Relaxed structures: WSTe

The amount of Sb in a sheet of WSTe was varied, by putting it in place of one Te atom in cells of 36, 21 and 12 atoms. In each cell the atoms and the in-plane lattice relaxed.

Sb substituting for Te in a sheet of WSTe, 8.33% Sb, spin-polarized, relaxed in PBE (VASP):
36
Lattice="0 11.6958 0 -10.1288 -5.8479 0 0 0 16.4046" pbc="T T F"
Sb 0 1.949 6.447
Te -6.777 -3.899 6.52
Te -8.454 -0.996 6.52
Te -5.074 -0.98 6.509
Te -1.676 -0.953 6.52
Te -6.753 1.949 6.508
Te -3.351 1.949 6.52
Te -8.453 4.895 6.52
Te -5.055 4.868 6.509
Te -1.675 4.852 6.52
Te -3.376 7.797 6.508
Te 0 7.808 6.509
W -8.448 -2.928 8.45
W -6.756 0.001 8.423
W -3.395 -0.011 8.426
W 0 0.009 8.45
W -8.438 2.927 8.423
W -5.063 2.92 8.423
W -1.68 2.919 8.45
W -6.733 5.837 8.426
W -3.372 5.849 8.423
W 0 5.87 8.426
W -5.066 8.768 8.423
W -1.691 8.775 8.423
S -8.449 -0.959 9.885
S -5.08 -0.984 9.89
S -1.706 -0.976 9.885
S -6.753 1.949 9.888
S -3.386 1.934 9.885
S 0 1.949 9.897
S -8.423 4.872 9.885
S -5.049 4.864 9.89
S -1.68 4.889 9.885
S -6.743 7.782 9.885
S -3.376 7.797 9.888
S 0 7.815 9.89

Sb substituting for Te in a sheet of WSTe, 14.3% Sb, spin-polarized, relaxed in PBE (VASP):
21
Lattice="-1.6917 8.7901 0 -6.7666 -5.8601 0 0 0 16.4046" pbc="T T F"
Sb -6.767 -3.907 6.442
Te -5.089 -0.996 6.519
Te -1.68 -0.967 6.526
Te -6.776 1.975 6.519
Te -3.359 1.951 6.519
Te -5.089 4.888 6.526
Te -1.689 4.869 6.526
W -6.767 -5.849 8.446
W -5.084 -2.936 8.446
W -6.766 0.014 8.431
W -3.396 -0.006 8.431
W -5.063 2.922 8.431
W -1.682 2.925 8.446
W -3.383 5.86 8.441
S -6.767 -3.907 9.887
S -5.087 -0.972 9.877
S -1.703 -0.973 9.876
S -3.381 1.941 9.877
S -6.757 1.962 9.877
S -5.072 4.872 9.876
S -1.683 4.892 9.876

Sb substituting for Te in a sheet of WSTe, 25% Sb, relaxed in PBE (VASP):
12
Lattice="6.7775 0 0 -3.3888 5.8695 0 0 0 16.4046" pbc="T T F"
Sb 0 1.956 6.443
Te 3.389 1.966 6.529
Te -1.703 4.886 6.529
Te 1.703 4.886 6.529
W 3.389 0 8.438
W 0 0.012 8.456
W -1.684 2.929 8.456
W 1.684 2.929 8.456
S 3.389 1.946 9.864
S 0 1.956 9.882
S -1.686 4.896 9.864
S 1.686 4.896 9.864
